Relaxed structures: HfFeAuSi2

In HfFeAuSi2, a fraction x of the Fe atoms was replaced by Cr. Every composition used one cell of 15 atoms with 3 of these sites, and the atoms and the lattice relaxed.

HfFeAuSi2 (I-4m2), relaxed in r2SCAN (VASP):
{"group": "I-4m2", "cell": {"a": 3.799, "c": 10.288}, "sites": [["Au", "2c", 0, 0.5, 0.25], ["Fe", "2d", 0, 0.5, 0.75], ["Hf", "2a", 0, 0, 0], ["Si", "4e", 0, 0, 0.3901]]}

HfFeAuSi2 (I-4m2), relaxed in PBEsol (GPAW):
{"group": "I-4m2", "cell": {"a": 3.797, "c": 10.315}, "sites": [["Au", "2c", 0, 0.5, 0.25], ["Fe", "2d", 0, 0.5, 0.75], ["Hf", "2a", 0, 0, 0], ["Si", "4e", 0, 0, 0.3903]]}

Hf3Cr2FeAu3Si6 (F222), spin-polarized, relaxed in PBEsol (GPAW):
{"group": "F222", "cell": {"a": 5.442, "b": 10.408, "c": 16.295}, "sites": [["Au", "4c", 0.25, 0.25, 0.25], ["Au", "8h", 0.25, 0.25, 0.5836], ["Cr", "8h", 0.25, 0.25, 0.0837], ["Fe", "4d", 0.25, 0.25, 0.75], ["Hf", "4a", 0, 0, 0], ["Hf", "8g", 0, 0, 0.3333], ["Si", "8f", 0, 0.1083, 0.5], ["Si", "16k", 0.0059, 0.109, 0.831]]}

HfCrAuSi2 (I-4m2), spin-polarized, relaxed in r2SCAN (VASP):
{"group": "I-4m2", "cell": {"a": 3.869, "c": 10.765}, "sites": [["Au", "2d", 0, 0.5, 0.75], ["Cr", "2c", 0, 0.5, 0.25], ["Hf", "2a", 0, 0, 0], ["Si", "4e", 0, 0, 0.3952]]}

HfCrAuSi2 (started in I-4m2), spin-polarized, relaxed in PBEsol (GPAW):
{"group": "F222", "cell": {"a": 5.457, "b": 5.458, "c": 10.463}, "sites": [["Au", "4d", 0.25, 0.25, 0.75], ["Cr", "4c", 0.25, 0.25, 0.25], ["Hf", "4a", 0, 0, 0], ["Si", "8g", 0, 0, 0.3916]]}
